Relaxed structures: SnSiGe2

One point defect at a time was put into SnSiGe2: Ge vacancy (next to 3 Ge and 1 Sn); Sn vacancy. The perfect cell has 36 atoms. Its lattice was held, and the atoms relaxed.

A neutral Ge vacancy (next to 3 Ge and 1 Sn) in SnSiGe2 (P3m1), 36-atom cell, relaxed in PBEsol (GPAW):
{"group": "R3m", "cell": {"a": 12.352, "c": 20.378}, "sites": [["Ge", "3a", 0, 0, 0.6274], ["Ge", "3a", 0, 0, 0.9644], ["Ge", "9b", 0.2134, 0.1067, 0.2649], ["Ge", "9b", 0.2185, 0.1093, 0.5847], ["Ge", "9b", 0.2199, 0.1099, 0.9225], ["Ge", "18c", 0.0002, 0.3319, 0.6278], ["Si", "9b", 0.2076, 0.1038, 0.463], ["Si", "9b", 0.2215, 0.1108, 0.1448], ["Si", "9b", 0.2217, 0.1108, 0.8042], ["Sn", "3a", 0, 0, 0.0948], ["Sn", "3a", 0, 0, 0.3886], ["Sn", "3a", 0, 0, 0.7574], ["Sn", "18c", 0.0017, 0.3349, 0.759]]}

A neutral Sn vacancy in SnSiGe2 (P3m1), 36-atom cell, relaxed in PBEsol (GPAW):
{"group": "R3m", "cell": {"a": 12.352, "c": 20.378}, "sites": [["Ge", "3a", 0, 0, 0.3133], ["Ge", "3a", 0, 0, 0.6305], ["Ge", "3a", 0, 0, 0.9616], ["Ge", "9b", 0.2156, 0.1078, 0.2571], ["Ge", "9b", 0.2159, 0.1079, 0.5825], ["Ge", "9b", 0.2217, 0.4433, 0.5902], ["Ge", "18c", 0, 0.3362, 0.9603], ["Si", "9b", 0.1525, 0.0762, 0.4628], ["Si", "9b", 0.2203, 0.4405, 0.4713], ["Si", "9b", 0.2215, 0.443, 0.8042], ["Sn", "3a", 0, 0, 0.0916], ["Sn", "3a", 0, 0, 0.7596], ["Sn", "18c", 0.0165, 0.3451, 0.0921]]}
